Relaxed structures: InGaAl3P5

Biaxial strain was applied to InGaAl3P5 in the (001) plane. Positive strain is tensile. Indices refer to the conventional cell of the ordered crystal (Imm2). On the tetragonal axes of the simpler crystal in which Al and Ga aren't told apart, (001) is of the type {001}. The atoms and the rest of the lattice relaxed, so that the only stress is the imposed one.

InGaAl3P5 (Imm2), relaxed in r2SCAN:
{"group": "Imm2", "cell": {"a": 3.927, "b": 3.927, "c": 27.81}, "sites": [["Al", "2a", 0, 0, 0.2046], ["Al", "2a", 0, 0, 0.8017], ["Al", "2a", 0, 0, 0.9953], ["Ga", "2a", 0, 0, 0.3985], ["In", "2a", 0, 0, 0.5999], ["P", "2b", 0, 0.5, 0.043], ["P", "2b", 0, 0.5, 0.2532], ["P", "2b", 0, 0.5, 0.447], ["P", "2b", 0, 0.5, 0.6568], ["P", "2b", 0, 0.5, 0.85]]}

InGaAl3P5 (Imm2), relaxed in r2SCAN+D3(BJ)-ATM:
{"group": "Imm2", "cell": {"a": 3.914, "b": 3.914, "c": 27.714}, "sites": [["Al", "2a", 0, 0, 0.2046], ["Al", "2a", 0, 0, 0.8017], ["Al", "2a", 0, 0, 0.9953], ["Ga", "2a", 0, 0, 0.3985], ["In", "2a", 0, 0, 0.5999], ["P", "2b", 0, 0.5, 0.043], ["P", "2b", 0, 0.5, 0.2532], ["P", "2b", 0, 0.5, 0.447], ["P", "2b", 0, 0.5, 0.6569], ["P", "2b", 0, 0.5, 0.85]]}

InGaAl3P5 (Imm2), -1% biaxial strain in the (001) plane, relaxed in r2SCAN:
{"group": "Imm2", "cell": {"a": 3.888, "b": 3.888, "c": 28.08}, "sites": [["Al", "2a", 0, 0, 0.2045], ["Al", "2a", 0, 0, 0.8017], ["Al", "2a", 0, 0, 0.9953], ["Ga", "2a", 0, 0, 0.3985], ["In", "2a", 0, 0, 0.5999], ["P", "2b", 0, 0.5, 0.043], ["P", "2b", 0, 0.5, 0.2532], ["P", "2b", 0, 0.5, 0.4469], ["P", "2b", 0, 0.5, 0.6568], ["P", "2b", 0, 0.5, 0.8501]]}

InGaAl3P5 (Imm2), -1% biaxial strain in the (001) plane, relaxed in PBEsol:
{"group": "Imm2", "cell": {"a": 3.881, "b": 3.881, "c": 27.996}, "sites": [["Al", "2a", 0, 0, 0.2044], ["Al", "2a", 0, 0, 0.8017], ["Al", "2a", 0, 0, 0.9954], ["Ga", "2a", 0, 0, 0.3985], ["In", "2a", 0, 0, 0.5999], ["P", "2b", 0, 0.5, 0.0432], ["P", "2b", 0, 0.5, 0.2531], ["P", "2b", 0, 0.5, 0.4469], ["P", "2b", 0, 0.5, 0.6565], ["P", "2b", 0, 0.5, 0.8502]]}

InGaAl3P5 (Imm2), -0.5% biaxial strain in the (001) plane, relaxed in r2SCAN:
{"group": "Imm2", "cell": {"a": 3.908, "b": 3.908, "c": 27.946}, "sites": [["Al", "2b", 0, 0.5, 0.2046], ["Al", "2b", 0, 0.5, 0.8017], ["Al", "2b", 0, 0.5, 0.9953], ["Ga", "2b", 0, 0.5, 0.3985], ["In", "2b", 0, 0.5, 0.5999], ["P", "2a", 0, 0, 0.043], ["P", "2a", 0, 0, 0.2532], ["P", "2a", 0, 0, 0.447], ["P", "2a", 0, 0, 0.6568], ["P", "2a", 0, 0, 0.85]]}

InGaAl3P5 (Imm2), -0.5% biaxial strain in the (001) plane, relaxed in PBEsol:
{"group": "Imm2", "cell": {"a": 3.901, "b": 3.901, "c": 27.855}, "sites": [["Al", "2a", 0, 0, 0.2044], ["Al", "2a", 0, 0, 0.8017], ["Al", "2a", 0, 0, 0.9954], ["Ga", "2a", 0, 0, 0.3985], ["In", "2a", 0, 0, 0.5999], ["P", "2b", 0, 0.5, 0.0432], ["P", "2b", 0, 0.5, 0.2531], ["P", "2b", 0, 0.5, 0.447], ["P", "2b", 0, 0.5, 0.6566], ["P", "2b", 0, 0.5, 0.8501]]}

InGaAl3P5 (Imm2), +0.5% biaxial strain in the (001) plane, relaxed in r2SCAN:
{"group": "Imm2", "cell": {"a": 3.947, "b": 3.947, "c": 27.673}, "sites": [["Al", "2b", 0, 0.5, 0.2046], ["Al", "2b", 0, 0.5, 0.8017], ["Al", "2b", 0, 0.5, 0.9953], ["Ga", "2b", 0, 0.5, 0.3985], ["In", "2b", 0, 0.5, 0.5999], ["P", "2a", 0, 0, 0.043], ["P", "2a", 0, 0, 0.2532], ["P", "2a", 0, 0, 0.447], ["P", "2a", 0, 0, 0.6569], ["P", "2a", 0, 0, 0.8499]]}

InGaAl3P5 (Imm2), +0.5% biaxial strain in the (001) plane, relaxed in PBEsol:
{"group": "Imm2", "cell": {"a": 3.94, "b": 3.94, "c": 27.567}, "sites": [["Al", "2a", 0, 0, 0.2045], ["Al", "2a", 0, 0, 0.8017], ["Al", "2a", 0, 0, 0.9954], ["Ga", "2a", 0, 0, 0.3985], ["In", "2a", 0, 0, 0.5999], ["P", "2b", 0, 0.5, 0.0432], ["P", "2b", 0, 0.5, 0.2531], ["P", "2b", 0, 0.5, 0.447], ["P", "2b", 0, 0.5, 0.6567], ["P", "2b", 0, 0.5, 0.8501]]}

InGaAl3P5 (Imm2), +1% biaxial strain in the (001) plane, relaxed in r2SCAN:
{"group": "Imm2", "cell": {"a": 3.967, "b": 3.967, "c": 27.534}, "sites": [["Al", "2a", 0, 0, 0.2046], ["Al", "2a", 0, 0, 0.8017], ["Al", "2a", 0, 0, 0.9953], ["Ga", "2a", 0, 0, 0.3985], ["In", "2a", 0, 0, 0.5999], ["P", "2b", 0, 0.5, 0.043], ["P", "2b", 0, 0.5, 0.2532], ["P", "2b", 0, 0.5, 0.447], ["P", "2b", 0, 0.5, 0.6569], ["P", "2b", 0, 0.5, 0.8499]]}

InGaAl3P5 (Imm2), +1% biaxial strain in the (001) plane, relaxed in PBEsol:
{"group": "Imm2", "cell": {"a": 3.959, "b": 3.96, "c": 27.42}, "sites": [["Al", "2a", 0, 0, 0.2045], ["Al", "2a", 0, 0, 0.8017], ["Al", "2a", 0, 0, 0.9954], ["Ga", "2a", 0, 0, 0.3985], ["In", "2a", 0, 0, 0.5999], ["P", "2b", 0, 0.5, 0.0431], ["P", "2b", 0, 0.5, 0.2531], ["P", "2b", 0, 0.5, 0.447], ["P", "2b", 0, 0.5, 0.6567], ["P", "2b", 0, 0.5, 0.85]]}

InGaAl3P5 (Imm2), +1% biaxial strain in the (001) plane, relaxed in r2SCAN+D3(BJ)-ATM:
{"group": "Imm2", "cell": {"a": 3.953, "b": 3.953, "c": 27.433}, "sites": [["Al", "2a", 0, 0, 0.2046], ["Al", "2a", 0, 0, 0.8017], ["Al", "2a", 0, 0, 0.9953], ["Ga", "2a", 0, 0, 0.3985], ["In", "2a", 0, 0, 0.5999], ["P", "2b", 0, 0.5, 0.0429], ["P", "2b", 0, 0.5, 0.2532], ["P", "2b", 0, 0.5, 0.447], ["P", "2b", 0, 0.5, 0.6569], ["P", "2b", 0, 0.5, 0.8499]]}

InGaAl3P5 (Imm2), +1% biaxial strain in the (001) plane, other dimensions held, relaxed in r2SCAN:
{"group": "Imm2", "cell": {"a": 3.967, "b": 3.967, "c": 27.81}, "sites": [["Al", "2a", 0, 0, 0.2046], ["Al", "2a", 0, 0, 0.8017], ["Al", "2a", 0, 0, 0.9954], ["Ga", "2a", 0, 0, 0.3985], ["In", "2a", 0, 0, 0.5999], ["P", "2b", 0, 0.5, 0.043], ["P", "2b", 0, 0.5, 0.2531], ["P", "2b", 0, 0.5, 0.4471], ["P", "2b", 0, 0.5, 0.6568], ["P", "2b", 0, 0.5, 0.8499]]}

InGaAl3P5 (Imm2), +1% biaxial strain in the (001) plane, other dimensions held, relaxed in PBEsol:
{"group": "Imm2", "cell": {"a": 3.959, "b": 3.96, "c": 27.712}, "sites": [["Al", "2a", 0, 0, 0.2045], ["Al", "2a", 0, 0, 0.8017], ["Al", "2a", 0, 0, 0.9954], ["Ga", "2a", 0, 0, 0.3985], ["In", "2a", 0, 0, 0.5999], ["P", "2b", 0, 0.5, 0.0432], ["P", "2b", 0, 0.5, 0.2531], ["P", "2b", 0, 0.5, 0.447], ["P", "2b", 0, 0.5, 0.6566], ["P", "2b", 0, 0.5, 0.85]]}
